Computed properties of AuCu4Mg2Zn2 (Imm2)

This crystal was modelled from AuCu4Zn4 (I4/mmm) by replacing 50% of the Zn by Mg in an ordered pattern.

Method
Structure relaxed by r2SCAN in our DFT code. Relaxed separately: the hybrid HSE06 (our DFT code) and the machine-learned potential SevenNet-l3i5.

Computing times, on virtual CPUs of a shared AMD EPYC server
Method | k-points | One run
r2SCAN (our DFT code) | 9×9×9 | 3.5 min on 1 CPU
r2SCAN (VASP) | 9×9×9 | not given
v2-sregTM (VASP) | 9×9×9 | not given
r2SCAN+SOC (our DFT code) | 9×9×9 | 1.7 min on 4 CPUs
HSE06 (our DFT code) | 9×9×9 | 70 s on 16 CPUs
SevenNet-l3i5 | n/a | under 1 s on 1 CPU
One run is the wall time to compute the 9-atom cell from scratch, at fixed geometry with those k-points, plus any analysis of its bands, orbitals and charges, which differs between methods.

HSE06 tends to make a metal's bands too wide and its moments too large, so a GGA is often nearer to measurement. The density of states is a broadened average over interpolated bands, and can be 20% or more from the value at the Fermi level itself.

Structure
data_AuCu4Mg2Zn2
_symmetry_space_group_name_H-M 'Imm2'
_symmetry_Int_Tables_number 44
_cell_length_a 3.773
_cell_length_b 8.222
_cell_length_c 8.173
_cell_angle_alpha 90
_cell_angle_beta 90
_cell_angle_gamma 90
loop_
_atom_site_label
_atom_site_fract_x
_atom_site_fract_y
_atom_site_fract_z
Cu1 0 0.3471 0.0011
Cu2 0 0 0.3513
Cu3 0 0 0.6592
Zn1 0 0.3345 0.3282
Mg1 0 0.3269 0.6679
Au1 0 0 0.9952

Properties
Formation energy (eV/atom): r2SCAN gives −0.117, HSE06 gives −0.142, SevenNet-l3i5 gives −0.158
Volume per atom (Å³): r2SCAN gives 14.09, HSE06 gives 14.63, SevenNet-l3i5 gives 14.50
Bulk modulus (GPa): SevenNet-l3i5 gives 94
Density of states within 0.4 eV of E_F (states/eV per atom): r2SCAN gives 0.27, HSE06 gives 0.24

It has no band gap in r2SCAN. It has none in HSE06 either.

Stability
At 0 K, SevenNet-l3i5 finds no imaginary vibration in a supercell of 72 atoms. Its r2SCAN energy of mixing from AuCu4Zn4 and AuCu4Mg4 in the I4/mmm structure is −14 meV/atom.